BaSrHfSnO6 (I-4)

This crystal was derived from Sr2ZrTiO6 (P4/mmm; itself made from SrTiO3 by substitution) by replacing Zr by Hf, then replacing Ti by Sn, then relaxing it anew from a structure of space group I4/m, then replacing 50% of the Sr by Ba in an ordered pattern.

PBEsol: plane-wave DFT (VASP), gave the structure
HSE06: hybrid DFT (VASP), at the PBEsol geometry
MACE-MPA-0: machine-learned potential, relaxed for itself
SCAN: meta-GGA DFT (GPAW), at the PBEsol geometry

Computing times, on virtual CPUs of a shared server
Method | k-points | One run
PBEsol (VASP) | 6×6×6 | not given
SCAN (GPAW) | 6×6×6 | 10 min on 4 CPUs
HSE06 (VASP) | 3×3×3 | not given
MACE-MPA-0 | n/a | under 1 s on 1 CPU
One run is the wall time to compute the 10-atom cell from scratch, at fixed geometry with those k-points, plus any analysis of its bands, orbitals and charges, which differs between methods.

The crystal is tetragonal (I-4). Its primitive cell in POSCAR format:
BaSrHfSnO6
1.0
-2.8906 -2.8906 4.1325
2.8906 2.8906 4.1325
-2.8906 2.8906 -4.1325
O Sn Ba Sr Hf
6 1 1 1 1
Direct
0.7495 0.7495 0
0.2505 0.2505 0
0.295 0.7943 0.0709
0.7235 0.2241 0.9291
0.7759 0.705 0.4993
0.2057 0.2765 0.5007
0 0 0
0.25 0.75 0.5
0.75 0.25 0.5
0.5 0.5 0

At 0 K, MACE-MPA-0 finds it unstable, with imaginary vibration at the zone centre (down to 35i cm⁻¹).

Property | Method and value
Band gap (eV) | PBEsol gives 4.01, HSE06 gives 5.81, SCAN gives 4.81
Volume per atom (Å³) | PBEsol gives 13.81, MACE-MPA-0 gives 14.26
Harmonic-mean electron mass (m_e) | PBEsol gives 0.375

In PBEsol the gap is direct; the valence edge is mainly O p; the conduction edge is mainly Sn s and O s.